Tetragonal Ag2CuGeTe4 from first principles

This crystal was built from Ag2HgGeTe4 (I-42m) by replacing Hg by Cu.

How was it computed?
We optimised the atoms and lattice with plane-wave r2SCAN, keeping the symmetry. For comparison we relaxed it with the hybrid HSE06, PBEsol and the machine-learned potential PET-OMat-S.

Computing times, on virtual CPUs of a shared AMD EPYC server
Method | k-points | One run
r2SCAN | 8×8×8 | 2.5 min on 1 CPU
PBEsol | 8×8×8 | 94 s on 1 CPU
HSE06 | 8×8×8 | 89 s on 16 CPUs
PET-OMat-S | n/a | under 1 s on 1 CPU
One run is the wall time to compute the 8-atom cell from scratch, at fixed geometry with those k-points, plus any analysis of its bands, orbitals and charges, which differs between methods.

HSE06 tends to make a metal's bands too wide and its moments too large, so a GGA is often nearer to measurement. The density of states is a broadened average over interpolated bands, and can be 20% or more from the value at the Fermi level itself.

Where are the atoms?
data_Ag2CuGeTe4
_symmetry_space_group_name_H-M 'I-42m'
_symmetry_Int_Tables_number 121
_cell_length_a 5.991
_cell_length_b 5.991
_cell_length_c 13.065
_cell_angle_alpha 90
_cell_angle_beta 90
_cell_angle_gamma 90
loop_
_atom_site_label
_atom_site_fract_x
_atom_site_fract_y
_atom_site_fract_z
Ge1 0 0 0.5
Ag1 0 0.5 0.25
Te1 0.2447 0.2447 0.1158
Cu1 0 0 0

What does the calculation predict?
Formation energy (eV/atom): r2SCAN gives −0.089, HSE06 gives −0.130, PBEsol gives −0.022, PET-OMat-S gives −0.087
Volume per atom (Å³): r2SCAN gives 29.31, HSE06 gives 29.49, PBEsol gives 28.42, PET-OMat-S gives 30.08
Bulk modulus (GPa): PBEsol gives 53, PET-OMat-S gives 44
Density of states at E_F (states/eV per atom): r2SCAN gives 0.47, HSE06 gives 0.42, PBEsol gives 0.45
Shear modulus (GPa): PBEsol gives 14, PET-OMat-S gives 13
Debye temperature from elasticity (K): PBEsol gives 163, PET-OMat-S gives 157

It has no band gap in r2SCAN, and the states at the Fermi level are mainly Te p. It has none in HSE06 either.

What is known of its stability?
At 0 K, r2SCAN finds no imaginary vibration at the zone centre.